Relaxed structures: C4H4N8O2

A uniaxial stress strained C4H4N8O2 along [001]. Positive strain is tensile. The atoms and the rest of the lattice relaxed, so that the only stress is the imposed one.

C4H4N8O2 (P21/c), relaxed in HSE06+D3 (VASP):
{"group": "P2_1/c", "cell": {"a": 7.695, "b": 6.329, "c": 7.785, "beta": 105.97}, "sites": [["C", "4e", 0.2201, 0.6524, 0.6553], ["C", "4e", 0.2738, 0.1943, 0.122], ["H", "4e", 0.0086, 0.5733, 0.7665], ["H", "4e", 0.3309, 0.1621, 0.5877], ["N", "4e", 0.1095, 0.5225, 0.7147], ["N", "4e", 0.142, 0.1861, 0.1941], ["N", "4e", 0.3288, 0.507, 0.5952], ["N", "4e", 0.4604, 0.5744, 0.5247], ["O", "4e", 0.2274, 0.6552, 0.1522]]}

C4H4N8O2 (P21/c), -2.4% uniaxial strain along [001], relaxed in HSE06+D3 (VASP):
{"group": "P2_1/c", "cell": {"a": 7.82, "b": 6.326, "c": 7.597, "beta": 104.69}, "sites": [["C", "4e", 0.2186, 0.6493, 0.6561], ["C", "4e", 0.2741, 0.1969, 0.1217], ["H", "4e", 0.0068, 0.5678, 0.7668], ["H", "4e", 0.3324, 0.16, 0.5874], ["N", "4e", 0.1079, 0.5182, 0.7145], ["N", "4e", 0.1415, 0.1901, 0.1933], ["N", "4e", 0.3286, 0.5051, 0.596], ["N", "4e", 0.4603, 0.5739, 0.5257], ["O", "4e", 0.2251, 0.6582, 0.1536]]}

C4H4N8O2 (P21/c), -2.4% uniaxial strain along [001], relaxed in rVV10 (our DFT code):
{"group": "P2_1/c", "cell": {"a": 7.846, "b": 6.32, "c": 7.462, "beta": 106.12}, "sites": [["C", "4e", 0.2146, 0.6434, 0.6586], ["C", "4e", 0.2773, 0.2053, 0.1233], ["H", "4e", 0.0032, 0.5527, 0.7701], ["H", "4e", 0.338, 0.1528, 0.5881], ["N", "4e", 0.1061, 0.5066, 0.7177], ["N", "4e", 0.1437, 0.2038, 0.1956], ["N", "4e", 0.3287, 0.5001, 0.5982], ["N", "4e", 0.4591, 0.5751, 0.5258], ["O", "4e", 0.2173, 0.6621, 0.1555]]}

C4H4N8O2 (P21/c), -2.4% uniaxial strain along [001], relaxed in r2SCAN+D3(BJ) (our DFT code):
{"group": "P2_1/c", "cell": {"a": 7.74, "b": 6.301, "c": 7.52, "beta": 106.14}, "sites": [["C", "4e", 0.2147, 0.6408, 0.658], ["C", "4e", 0.2764, 0.2057, 0.1199], ["H", "4e", 0.0038, 0.5486, 0.7693], ["H", "4e", 0.3372, 0.1534, 0.5839], ["N", "4e", 0.106, 0.5039, 0.7159], ["N", "4e", 0.1431, 0.2047, 0.1922], ["N", "4e", 0.3279, 0.0009, 0.0962], ["N", "4e", 0.4593, 0.5741, 0.5261], ["O", "4e", 0.2181, 0.666, 0.1569]]}

C4H4N8O2 (P21/c), -1.2% uniaxial strain along [001], relaxed in HSE06+D3 (VASP):
{"group": "P2_1/c", "cell": {"a": 7.751, "b": 6.321, "c": 7.691, "beta": 105.22}, "sites": [["C", "4e", 0.2181, 0.6455, 0.6567], ["C", "4e", 0.2749, 0.2003, 0.1208], ["H", "4e", 0.0066, 0.561, 0.7674], ["H", "4e", 0.3337, 0.1573, 0.5857], ["N", "4e", 0.1079, 0.5129, 0.7147], ["N", "4e", 0.1423, 0.1951, 0.1925], ["N", "4e", 0.3285, 0.5025, 0.5958], ["N", "4e", 0.4599, 0.5733, 0.5259], ["O", "4e", 0.224, 0.6618, 0.1552]]}

C4H4N8O2 (P21/c), -1.2% uniaxial strain along [001], relaxed in rVV10 (our DFT code):
{"group": "P2_1/c", "cell": {"a": 7.782, "b": 6.321, "c": 7.555, "beta": 106.8}, "sites": [["C", "4e", 0.2151, 0.6447, 0.6581], ["C", "4e", 0.2772, 0.2043, 0.1233], ["H", "4e", 0.004, 0.5549, 0.77], ["H", "4e", 0.3374, 0.1536, 0.5881], ["N", "4e", 0.1067, 0.5083, 0.7176], ["N", "4e", 0.144, 0.2023, 0.1958], ["N", "4e", 0.3286, 0.5009, 0.5976], ["N", "4e", 0.459, 0.5753, 0.5253], ["O", "4e", 0.218, 0.6609, 0.1546]]}

C4H4N8O2 (P21/c), -1.2% uniaxial strain along [001], relaxed in r2SCAN+D3(BJ) (our DFT code):
{"group": "P2_1/c", "cell": {"a": 7.673, "b": 6.303, "c": 7.614, "beta": 106.84}, "sites": [["C", "4e", 0.2153, 0.642, 0.6576], ["C", "4e", 0.2765, 0.2047, 0.1203], ["H", "4e", 0.0047, 0.5507, 0.7694], ["H", "4e", 0.3369, 0.1542, 0.5844], ["N", "4e", 0.1068, 0.5056, 0.7161], ["N", "4e", 0.1436, 0.2031, 0.193], ["N", "4e", 0.328, 0.0001, 0.0958], ["N", "4e", 0.4592, 0.5742, 0.5256], ["O", "4e", 0.2188, 0.6649, 0.156]]}

C4H4N8O2 (P21/c), +1.2% uniaxial strain along [001], relaxed in HSE06+D3 (VASP):
{"group": "P2_1/c", "cell": {"a": 7.631, "b": 6.331, "c": 7.877, "beta": 106.57}, "sites": [["C", "4e", 0.2206, 0.6535, 0.6548], ["C", "4e", 0.274, 0.1933, 0.1225], ["H", "4e", 0.0096, 0.5753, 0.7667], ["H", "4e", 0.3306, 0.1628, 0.5883], ["N", "4e", 0.1102, 0.5241, 0.7148], ["N", "4e", 0.1425, 0.1846, 0.1947], ["N", "4e", 0.3289, 0.5077, 0.595], ["N", "4e", 0.4603, 0.5746, 0.5241], ["O", "4e", 0.228, 0.6542, 0.1513]]}

C4H4N8O2 (P21/c), +1.2% uniaxial strain along [001], relaxed in rVV10 (our DFT code):
{"group": "P2_1/c", "cell": {"a": 7.661, "b": 6.324, "c": 7.739, "beta": 107.99}, "sites": [["C", "4e", 0.2162, 0.647, 0.6572], ["C", "4e", 0.2771, 0.2023, 0.1235], ["H", "4e", 0.0057, 0.5592, 0.7699], ["H", "4e", 0.3363, 0.1551, 0.5883], ["N", "4e", 0.1081, 0.5116, 0.7177], ["N", "4e", 0.1446, 0.1993, 0.1965], ["N", "4e", 0.3287, 0.5023, 0.5967], ["N", "4e", 0.4589, 0.5756, 0.5242], ["O", "4e", 0.2194, 0.6587, 0.1532]]}

C4H4N8O2 (P21/c), +1.2% uniaxial strain along [001], relaxed in r2SCAN+D3(BJ) (our DFT code):
{"group": "P2_1/c", "cell": {"a": 7.555, "b": 6.304, "c": 7.799, "beta": 107.99}, "sites": [["C", "4e", 0.2166, 0.6443, 0.657], ["C", "4e", 0.2766, 0.2029, 0.1208], ["H", "4e", 0.0064, 0.5548, 0.7691], ["H", "4e", 0.3361, 0.1555, 0.585], ["N", "4e", 0.1082, 0.5088, 0.7161], ["N", "4e", 0.1443, 0.2003, 0.1937], ["N", "4e", 0.3283, 0.5012, 0.5953], ["N", "4e", 0.4592, 0.5746, 0.5248], ["O", "4e", 0.2207, 0.6628, 0.155]]}

C4H4N8O2 (P21/c), +2.4% uniaxial strain along [001], relaxed in HSE06+D3 (VASP):
{"group": "P2_1/c", "cell": {"a": 7.577, "b": 6.332, "c": 7.97, "beta": 107.06}, "sites": [["C", "4e", 0.2213, 0.6549, 0.6544], ["C", "4e", 0.2738, 0.1922, 0.1226], ["H", "4e", 0.0105, 0.5778, 0.7664], ["H", "4e", 0.33, 0.1637, 0.5884], ["N", "4e", 0.1109, 0.5261, 0.7147], ["N", "4e", 0.1426, 0.1828, 0.1949], ["N", "4e", 0.329, 0.5085, 0.5947], ["N", "4e", 0.4602, 0.5748, 0.5237], ["O", "4e", 0.2291, 0.6529, 0.1506]]}

C4H4N8O2 (P21/c), +2.4% uniaxial strain along [001], relaxed in rVV10 (our DFT code):
{"group": "P2_1/c", "cell": {"a": 7.605, "b": 6.325, "c": 7.831, "beta": 108.5}, "sites": [["C", "4e", 0.2166, 0.648, 0.6568], ["C", "4e", 0.2771, 0.2015, 0.1235], ["H", "4e", 0.0065, 0.5609, 0.7698], ["H", "4e", 0.3358, 0.1557, 0.5883], ["N", "4e", 0.1088, 0.513, 0.7178], ["N", "4e", 0.145, 0.198, 0.1968], ["N", "4e", 0.3285, 0.5029, 0.5962], ["N", "4e", 0.4587, 0.5758, 0.5237], ["O", "4e", 0.2201, 0.6578, 0.1527]]}

C4H4N8O2 (P21/c), +2.4% uniaxial strain along [001], relaxed in r2SCAN+D3(BJ) (our DFT code):
{"group": "P2_1/c", "cell": {"a": 7.497, "b": 6.306, "c": 7.892, "beta": 108.5}, "sites": [["C", "4e", 0.2172, 0.6453, 0.6567], ["C", "4e", 0.2767, 0.202, 0.1211], ["H", "4e", 0.0071, 0.5567, 0.769], ["H", "4e", 0.3358, 0.1563, 0.5853], ["N", "4e", 0.1089, 0.5102, 0.7162], ["N", "4e", 0.1447, 0.1989, 0.1941], ["N", "4e", 0.3284, 0.5019, 0.5951], ["N", "4e", 0.4592, 0.5747, 0.5243], ["O", "4e", 0.2214, 0.6618, 0.1545]]}

C4H4N8O2 (P21/c), +2.4% uniaxial strain along [001], other dimensions held, relaxed in HSE06+D3 (VASP):
{"group": "P2_1/c", "cell": {"a": 7.699, "b": 6.323, "c": 7.977, "beta": 106.26}, "sites": [["C", "4e", 0.2231, 0.657, 0.653], ["C", "4e", 0.2729, 0.191, 0.121], ["H", "4e", 0.0128, 0.5821, 0.7638], ["H", "4e", 0.328, 0.1639, 0.5874], ["N", "4e", 0.1121, 0.5293, 0.7123], ["N", "4e", 0.1422, 0.1803, 0.1924], ["N", "4e", 0.3294, 0.5094, 0.5936], ["N", "4e", 0.4608, 0.5749, 0.5239], ["O", "4e", 0.2322, 0.6506, 0.1499]]}

C4H4N8O2 (P21/c), +2.4% uniaxial strain along [001], other dimensions held, relaxed in rVV10 (our DFT code):
{"group": "P2_1/c", "cell": {"a": 7.734, "b": 6.325, "c": 7.836, "beta": 107.93}, "sites": [["C", "4e", 0.219, 0.6526, 0.6542], ["C", "4e", 0.2757, 0.1981, 0.1223], ["H", "4e", 0.0098, 0.5698, 0.7666], ["H", "4e", 0.333, 0.1579, 0.5883], ["N", "4e", 0.1102, 0.5198, 0.7144], ["N", "4e", 0.1443, 0.1921, 0.1945], ["N", "4e", 0.3289, 0.5053, 0.5947], ["N", "4e", 0.4594, 0.5762, 0.5234], ["O", "4e", 0.2241, 0.6533, 0.1503]]}

C4H4N8O2 (P21/c), +2.4% uniaxial strain along [001], other dimensions held, relaxed in r2SCAN+D3(BJ) (our DFT code):
{"group": "P2_1/c", "cell": {"a": 7.631, "b": 6.305, "c": 7.897, "beta": 107.84}, "sites": [["C", "4e", 0.2193, 0.6484, 0.6545], ["C", "4e", 0.2753, 0.1999, 0.119], ["H", "4e", 0.0105, 0.5627, 0.766], ["H", "4e", 0.333, 0.1574, 0.584], ["N", "4e", 0.1103, 0.5148, 0.7129], ["N", "4e", 0.1441, 0.1951, 0.1911], ["N", "4e", 0.3286, 0.5033, 0.5934], ["N", "4e", 0.4597, 0.5749, 0.5242], ["O", "4e", 0.2251, 0.6589, 0.153]]}
